Crystal record: Ti2Mo2AgCu3 (P4mm)

The starting structure is that of TiCu (P4/nmm), with 1/2 of the Ti replaced by Mo and 1/4 of the Cu replaced by Ag in one ordered arrangement.

Method
The geometry is from r2SCAN (VASP, 500 eV cutoff) under symmetry constraints. Single-point runs followed with RPA@r2SCAN (VASP). Values from PBEsol (VASP) and the machine-learned potential PET-OMat-S follow a separate relaxation.

Computing times, on virtual CPUs of a shared Intel Xeon server
Method | k-points | One run
r2SCAN (VASP) | 11×11×3 | not given
r2SCAN (GPAW) | 11×11×3 | 3.2 min on 6 CPUs
PBEsol (VASP) | 11×11×3 | not given
SCAN (VASP) | 11×11×3 | not given
RPA@r2SCAN (VASP) | n/a | not given
PET-OMat-S | n/a | under 1 s on 1 CPU
One run is the wall time to compute the 8-atom cell from scratch, at fixed geometry with those k-points, plus any analysis of its bands, orbitals and charges, which differs between methods. The RPA's time for a cell covers about twenty starts of its program, on the primitive cell and several k-meshes, which count as one run.

A machine-learned potential finds that this structure, once disturbed, distorts and gains at least 31 meV per atom. The RPA's numerical error is about 5 meV per atom in a crystal with a clear gap and 15 in one without, or at times three times that, so it doesn't resolve smaller differences. The density of states is a broadened average over interpolated bands, and can be 20% or more from the value at the Fermi level itself.

Structure
Tetragonal, P4mm (No. 99), with a = 3.193 Å, c = 11.477 Å
Ti 1a (0, 0, 0.2014), 1a (0, 0, 0.6816)
Cu 1a (0, 0, 0.4476), 1a (0, 0, 0.9273), 1b (1/2, 1/2, 0.5553)
Mo 1b (1/2, 1/2, 0.3258), 1b (1/2, 1/2, 0.8069)
Ag 1b (1/2, 1/2, 0.0542)

Properties
Property | Method and value
Formation energy (eV/atom) | r2SCAN gives 0.146, PBEsol gives 0.123, RPA@r2SCAN gives 0.135, PET-OMat-S gives 0.127
Volume per atom (Å³) | r2SCAN gives 14.62, PBEsol gives 14.30, PET-OMat-S gives 14.86
Density of states at E_F (states/eV per atom) | r2SCAN gives 0.98, PBEsol gives 1.01

It has no band gap in r2SCAN, and the states at the Fermi level are mainly Mo d and Ti d. The force field EAM has no result, as it relaxes the crystal to another structure.

Stability
At 0 K, PET-OMat-S finds it unstable against strain. In r2SCAN it is unstable against its elements.